Relaxed structures: GaN

In GaN, a fraction x of the Ga atoms was replaced by Al. Every composition used one cell of 8 atoms with 4 of these sites, and the atoms and the lattice relaxed.

GaN (P42/mnm), relaxed in LDA (our DFT code):
{"group": "P4_2/mnm", "cell": {"a": 5.417, "c": 3.154}, "sites": [["Ga", "4f", 0.1793, 0.1793, 0], ["N", "4g", 0.1827, 0.8173, 0]]}

GaN (P42/mnm), relaxed in r2SCAN+D3(BJ) (VASP):
{"group": "P4_2/mnm", "cell": {"a": 5.46, "c": 3.183}, "sites": [["Ga", "4f", 0.179, 0.179, 0], ["N", "4g", 0.1832, 0.8168, 0]]}

GaN (P42/mnm), relaxed in SCAN0 (VASP):
{"group": "P4_2/mnm", "cell": {"a": 5.439, "c": 3.163}, "sites": [["Ga", "4f", 0.1788, 0.1788, 0], ["N", "4g", 0.1831, 0.8169, 0]]}

AlGa3N4 (Amm2), relaxed in LDA (our DFT code):
{"group": "Amm2", "cell": {"a": 3.138, "b": 7.651, "c": 7.553}, "sites": [["Al", "2a", 0, 0, 0.1778], ["Ga", "2a", 0, 0, 0.8219], ["Ga", "4e", 0.5, 0.1792, 0.4984], ["N", "2b", 0.5, 0, 0.311], ["N", "2b", 0.5, 0, 0.6825], ["N", "4d", 0, 0.1813, 0.005]]}

AlGaN2 (Cmmm), relaxed in HSE06 (our DFT code):
{"group": "Cmmm", "cell": {"a": 7.517, "b": 7.688, "c": 3.141}, "sites": [["Al", "4g", 0.1766, 0, 0], ["Ga", "4j", 0, 0.3207, 0.5], ["N", "4h", 0.1891, 0.5, 0.5], ["N", "4i", 0, 0.1787, 0]]}

AlGaN2 (Cmmm), relaxed in PBEsol (VASP):
{"group": "Cmmm", "cell": {"a": 7.528, "b": 7.694, "c": 3.147}, "sites": [["Al", "4g", 0.1771, 0, 0], ["Ga", "4j", 0, 0.3205, 0.5], ["N", "4h", 0.1887, 0.5, 0.5], ["N", "4i", 0, 0.1789, 0]]}

AlGaN2 (Cmmm), relaxed in r2SCAN (our DFT code):
{"group": "Cmmm", "cell": {"a": 7.52, "b": 7.69, "c": 3.142}, "sites": [["Al", "4g", 0.1767, 0, 0], ["Ga", "4j", 0, 0.3208, 0.5], ["N", "4h", 0.1893, 0.5, 0.5], ["N", "4i", 0, 0.1787, 0]]}

AlGaN2 (Cmmm), relaxed in LDA (our DFT code):
{"group": "Cmmm", "cell": {"a": 7.462, "b": 7.627, "c": 3.121}, "sites": [["Al", "4g", 0.1771, 0, 0], ["Ga", "4j", 0, 0.3207, 0.5], ["N", "4h", 0.1886, 0.5, 0.5], ["N", "4i", 0, 0.1791, 0]]}

AlGaN2 (Cmmm), relaxed in vdW-DF3-opt2 (Quantum ESPRESSO):
{"group": "Cmmm", "cell": {"a": 7.556, "b": 7.74, "c": 3.162}, "sites": [["Al", "4g", 0.1773, 0, 0], ["Ga", "4j", 0, 0.3203, 0.5], ["N", "4h", 0.1892, 0.5, 0.5], ["N", "4i", 0, 0.1782, 0]]}

AlGaN2 (Cmmm), relaxed in r2SCAN+D3(BJ) (VASP):
{"group": "Cmmm", "cell": {"a": 7.491, "b": 7.678, "c": 3.138}, "sites": [["Al", "4g", 0.1766, 0, 0], ["Ga", "4j", 0, 0.3208, 0.5], ["N", "4h", 0.1899, 0.5, 0.5], ["N", "4i", 0, 0.1785, 0]]}

AlGaN2 (Cmmm), relaxed in SCAN0 (VASP):
{"group": "Cmmm", "cell": {"a": 7.472, "b": 7.635, "c": 3.124}, "sites": [["Al", "4g", 0.1765, 0, 0], ["Ga", "4j", 0, 0.3209, 0.5], ["N", "4h", 0.1895, 0.5, 0.5], ["N", "4i", 0, 0.1789, 0]]}

Al3GaN4 (Amm2), relaxed in HSE06 (our DFT code):
{"group": "Amm2", "cell": {"a": 3.119, "b": 7.499, "c": 7.574}, "sites": [["Al", "2b", 0.5, 0, 0.3225], ["Al", "4d", 0, 0.1767, 0.0014], ["Ga", "2b", 0.5, 0, 0.6783], ["N", "2a", 0, 0, 0.1851], ["N", "2a", 0, 0, 0.8216], ["N", "4e", 0.5, 0.1872, 0.4949]]}

Al3GaN4 (Amm2), relaxed in PBEsol (VASP):
{"group": "Amm2", "cell": {"a": 3.128, "b": 7.515, "c": 7.584}, "sites": [["Al", "2b", 0.5, 0, 0.3223], ["Al", "4d", 0, 0.177, 0.0015], ["Ga", "2b", 0.5, 0, 0.6784], ["N", "2a", 0, 0, 0.1851], ["N", "2a", 0, 0, 0.8212], ["N", "4e", 0.5, 0.187, 0.495]]}

Al3GaN4 (Amm2), relaxed in r2SCAN (our DFT code):
{"group": "Amm2", "cell": {"a": 3.121, "b": 7.504, "c": 7.577}, "sites": [["Al", "2b", 0.5, 0, 0.3226], ["Al", "4d", 0, 0.1767, 0.0015], ["Ga", "2b", 0.5, 0, 0.6781], ["N", "2a", 0, 0, 0.1852], ["N", "2a", 0, 0, 0.8215], ["N", "4e", 0.5, 0.1873, 0.4947]]}

Al3GaN4 (Amm2), relaxed in LDA (our DFT code):
{"group": "Amm2", "cell": {"a": 3.103, "b": 7.452, "c": 7.52}, "sites": [["Al", "2b", 0.5, 0, 0.3224], ["Al", "4d", 0, 0.177, 0.0015], ["Ga", "2b", 0.5, 0, 0.6782], ["N", "2a", 0, 0, 0.1851], ["N", "2a", 0, 0, 0.821], ["N", "4e", 0.5, 0.187, 0.4952]]}

AlN (P42/mnm), relaxed in LDA (our DFT code):
{"group": "P4_2/mnm", "cell": {"a": 5.251, "c": 3.085}, "sites": [["Al", "4f", 0.1771, 0.1771, 0], ["N", "4g", 0.1848, 0.8152, 0]]}

AlN (P42/mnm), relaxed in vdW-DF3-opt2 (Quantum ESPRESSO):
{"group": "P4_2/mnm", "cell": {"a": 5.315, "c": 3.119}, "sites": [["Al", "4f", 0.1772, 0.1772, 0], ["N", "4g", 0.1847, 0.8153, 0]]}

AlN (P42/mnm), relaxed in SCAN0 (VASP):
{"group": "P4_2/mnm", "cell": {"a": 5.25, "c": 3.08}, "sites": [["Al", "4f", 0.1771, 0.1771, 0], ["N", "4g", 0.1845, 0.8155, 0]]}
